Relaxed structures: SrB2C2

Films of SrB2C2 with (100) faces were cut to different thicknesses. Each has the bulk's composition, and bare surfaces. Indices refer to the conventional cell of the ordered crystal (P4/mbm). On the tetragonal axes of the simpler crystal in which B and C aren't told apart, (100) is of the type {110}. The in-plane lattice was held at the bulk's, and all atoms relaxed.

SrB2C2 (P4/mbm), relaxed in PBEsol:
{"group": "P4/mbm", "cell": {"a": 5.385, "c": 4.02}, "sites": [["B", "4h", 0.1396, 0.6396, 0.5], ["C", "4h", 0.1584, 0.3416, 0.5], ["Sr", "2a", 0, 0, 0]]}

The (100) surface of SrB2C2 (P4/mbm), 5.4 Å film, relaxed in r2SCAN:
10
Lattice="5.3912 0 0 0 4.0967 0 0 0 17.399" pbc="T T F"
C 0.972 2.048 6.533
B 4.985 2.048 6.86
Sr 2.531 0 7.002
B 0.624 2.048 8.139
C 4.366 2.048 8.214
C 1.67 2.048 9.185
B 3.32 2.048 9.26
Sr 5.227 0 10.397
B 2.289 2.048 10.539
C 3.668 2.048 10.866

The (100) surface of SrB2C2 (P4/mbm), 5.4 Å film, relaxed in PBEsol:
10
Lattice="5.3849 0 0 0 4.0201 0 0 0 17.399" pbc="T T F"
C 0.98 2.01 6.54
B 4.978 2.01 6.851
Sr 2.528 0 7.037
B 0.616 2.01 8.141
C 4.359 2.01 8.213
C 1.667 2.01 9.186
B 3.309 2.01 9.258
Sr 5.22 0 10.362
B 2.286 2.01 10.548
C 3.673 2.01 10.859

The (100) surface of SrB2C2 (P4/mbm), 8.1 Å film, relaxed in r2SCAN:
15
Lattice="5.3912 0 0 0 4.0967 0 0 0 20.0916" pbc="T T F"
C 1.122 2.048 6.526
B 5.136 2.048 6.877
Sr 2.694 0 7.011
B 0.814 2.048 8.122
C 4.51 2.048 8.222
C 1.845 2.048 9.22
B 3.428 2.048 9.271
Sr 0 0 10.046
B 1.963 2.048 10.821
C 3.546 2.048 10.871
C 0.882 2.048 11.869
B 4.577 2.048 11.97
Sr 2.697 0 13.08
B 0.255 2.048 13.214
C 4.269 2.048 13.565

The (100) surface of SrB2C2 (P4/mbm), 8.1 Å film, relaxed in PBEsol:
15
Lattice="5.3849 0 0 0 4.0201 0 0 0 20.0916" pbc="T T F"
C 1.131 2.01 6.534
B 5.13 2.01 6.867
Sr 2.69 0 7.057
B 0.802 2.01 8.126
C 4.507 2.01 8.223
C 1.841 2.01 9.221
B 3.425 2.01 9.271
Sr 0 0 10.046
B 1.96 2.01 10.821
C 3.544 2.01 10.871
C 0.878 2.01 11.869
B 4.583 2.01 11.965
Sr 2.695 0 13.034
B 0.255 2.01 13.224
C 4.254 2.01 13.557

The (100) surface of SrB2C2 (P4/mbm), 10.8 Å film, relaxed in r2SCAN:
20
Lattice="5.3912 0 0 0 4.0967 0 0 0 22.7841" pbc="T T F"
C 1.036 2.048 6.525
B 5.048 2.048 6.884
Sr 2.619 0 7.009
B 0.748 2.048 8.108
C 4.42 2.048 8.221
C 1.769 2.048 9.217
B 3.347 2.048 9.281
Sr 5.317 0 10.026
B 1.869 2.048 10.817
C 3.478 2.048 10.89
C 0.782 2.048 11.894
B 4.564 2.048 11.967
Sr 2.622 0 12.758
B 0.652 2.048 13.503
C 4.464 2.048 13.567
C 1.724 2.048 14.563
B 3.444 2.048 14.676
Sr 5.315 0 15.775
B 2.352 2.048 15.9
C 3.732 2.048 16.26

The (100) surface of SrB2C2 (P4/mbm), 10.8 Å film, relaxed in PBEsol:
20
Lattice="5.3849 0 0 0 4.0201 0 0 0 22.7841" pbc="T T F"
C 1.046 2.01 6.535
B 5.041 2.01 6.874
Sr 2.616 0 7.06
B 0.731 2.01 8.117
C 4.419 2.01 8.225
C 1.765 2.01 9.218
B 3.345 2.01 9.282
Sr 5.311 0 10.035
B 1.868 2.01 10.816
C 3.475 2.01 10.89
C 0.783 2.01 11.894
B 4.56 2.01 11.968
Sr 2.619 0 12.749
B 0.652 2.01 13.502
C 4.457 2.01 13.566
C 1.726 2.01 14.559
B 3.424 2.01 14.668
Sr 5.309 0 15.724
B 2.349 2.01 15.91
C 3.738 2.01 16.249

The (100) surface of SrB2C2 (P4/mbm), 13.5 Å film, relaxed in r2SCAN:
25
Lattice="5.3912 0 0 0 4.0967 0 0 0 25.4767" pbc="T T F"
C 1.121 2.048 6.523
B 5.132 2.048 6.883
Sr 2.704 0 7.007
B 0.832 2.048 8.106
C 4.505 2.048 8.22
C 1.854 2.048 9.215
B 3.434 2.048 9.282
Sr 0.002 0 10.026
B 1.946 2.048 10.81
C 3.559 2.048 10.89
C 0.857 2.048 11.889
B 4.647 2.048 11.976
Sr 2.696 0 12.738
B 0.745 2.048 13.501
C 4.535 2.048 13.588
C 1.832 2.048 14.586
B 3.445 2.048 14.667
Sr 5.389 0 15.451
B 1.958 2.048 16.195
C 3.538 2.048 16.262
C 0.886 2.048 17.257
B 4.559 2.048 17.371
Sr 2.687 0 18.47
B 0.259 2.048 18.594
C 4.27 2.048 18.954

The (100) surface of SrB2C2 (P4/mbm), 13.5 Å film, relaxed in PBEsol:
25
Lattice="5.3849 0 0 0 4.0201 0 0 0 25.4767" pbc="T T F"
C 1.131 2.01 6.533
B 5.125 2.01 6.874
Sr 2.705 0 7.062
B 0.817 2.01 8.115
C 4.504 2.01 8.223
C 1.851 2.01 9.216
B 3.431 2.01 9.285
Sr 0.006 0 10.044
B 1.947 2.01 10.813
C 3.558 2.01 10.891
C 0.859 2.01 11.89
B 4.643 2.01 11.978
Sr 2.692 0 12.738
B 0.742 2.01 13.499
C 4.526 2.01 13.587
C 1.827 2.01 14.585
B 3.438 2.01 14.663
Sr 5.379 0 15.433
B 1.954 2.01 16.192
C 3.534 2.01 16.261
C 0.881 2.01 17.254
B 4.568 2.01 17.362
Sr 2.68 0 18.415
B 0.26 2.01 18.603
C 4.254 2.01 18.943
